Trigonal NiCu6Al from first principles

NiCu6Al was built from PtCu6Al (R-3m; itself made from Cu3Al by substitution) by replacing Pt by Ni.

How was it computed?
We optimised the atoms and lattice with plane-wave LDA in VASP, keeping the symmetry. For comparison we relaxed it with the machine-learned potential SevenNet-l3i5.

Computing times, on virtual CPUs of a shared server
Method | k-points | One run
LDA (VASP) | 10×10×10 | 2.9 min on 2 CPUs
SevenNet-l3i5 | n/a | 1.1 s on 1 CPU
One run is the wall time to compute the 8-atom cell from scratch, at fixed geometry with those k-points, plus any analysis of its bands, orbitals and charges, which differs between methods.

The density of states is a broadened average over interpolated bands, and can be 20% or more from the value at the Fermi level itself. The properties listed below are for a state with no moment on Ni.

Where are the atoms?
The crystal is trigonal (R-3m). Its primitive cell in fractional coordinates:
a, b, c = 3.976, 3.976, 6.918 Å; α, β, γ = 106.7°, 106.7°, 60°
Al 0 0 0
Cu 0.2494 0.2494 0.7483
Cu 0.6232 0.6232 0.8695
Cu 0.8735 0.8735 0.6205
Cu 0.7506 0.7506 0.2517
Cu 0.1265 0.1265 0.3795
Cu 0.3768 0.3768 0.1305
Ni 0.5 0.5 0.5

What does the calculation predict?
Property | Method and value
Formation energy (eV/atom) | LDA gives −0.064, SevenNet-l3i5 gives −0.048
Volume per atom (Å³) | LDA gives 11.17, SevenNet-l3i5 gives 12.00
Density of states at E_F (states/eV per atom) | LDA gives 0.40

It has no band gap in LDA, and the states at the Fermi level are mainly Cu d and Ni d.

What is known of its stability?
At 0 K, SevenNet-l3i5 finds almost no stiffness against one strain.